Crystal record: SrZnPd2Ga (I-4m2)

SrZnPd2Ga was derived from SrMgPd2Ga (I-4m2) by replacing Mg by Zn.

How was it computed?
r2SCAN: meta-GGA DFT (our DFT code), gave the structure
HSE06: hybrid DFT (our DFT code), relaxed for itself

Computing times, on virtual CPUs of a shared AMD EPYC server
Method | k-points | One run
r2SCAN (our DFT code) | 9×9×9 | 73 s on 1 CPU
r2SCAN+rVV10 (VASP) | 9×9×9 | not given
HSE06 (our DFT code) | 7×7×7 | 52 s on 4 CPUs
One run is the wall time to compute the 5-atom cell from scratch, at fixed geometry with those k-points, plus any analysis of its bands, orbitals and charges, which differs between methods.

The plasma energy is the unscreened one, from the bands' slopes on the Fermi surface, which was sampled on a fine grid of its own, and not on the k-mesh. It is not the plasmon's energy, which is shifted by transitions between bands. Among metals that have been measured, Drude fits to optical data mostly come within 10% of such values for simple and noble metals. They are up to about 40% lower for transition metals and their compounds, and lower still for strongly correlated ones. The mean over directions is a root mean square. The resistivity is only the part that phonons cause in a perfect, ordered crystal, by the Boltzmann equation with harmonic phonons and no thermal expansion. In tests, half of 74 compounds measured 1.1 to 2 times r2SCAN's value, or 1.2 to 2.1 times PBEsol's, in part from their defects. A quarter measured more, carbides often several times as much, and a few about a third less than was computed. The mean over directions is the inverse of the mean conductivity, and is near a polycrystal's value. HSE06 tends to make a metal's bands too wide and its moments too large, so a GGA is often nearer to measurement.

Where are the atoms?
The crystal is tetragonal (I-4m2). Its primitive cell in fractional coordinates:
a, b, c = 4.322, 4.322, 6.182 Å; α, β, γ = 110.46°, 69.54°, 90°
Zn 0.25 0.25 0.5
Ga 0.75 0.75 0.5
Sr 0 0 0
Pd 0.3732 0.6268 0.2535
Pd 0.6268 0.3732 0.7465

What does the calculation predict?
Formation energy (eV/atom): r2SCAN gives −0.630, HSE06 gives −0.692
Volume per atom (Å³): r2SCAN gives 20.08, HSE06 gives 20.48
Resistivity from phonons at 300 K (mean over directions), in μΩ cm: r2SCAN gives 14.7
Drude plasma energy (mean over directions), in eV: r2SCAN gives 5.52

It has no band gap in r2SCAN. It has none in HSE06 either.

What is known of its stability?
At 0 K, r2SCAN finds no imaginary vibration in a supercell of 135 atoms.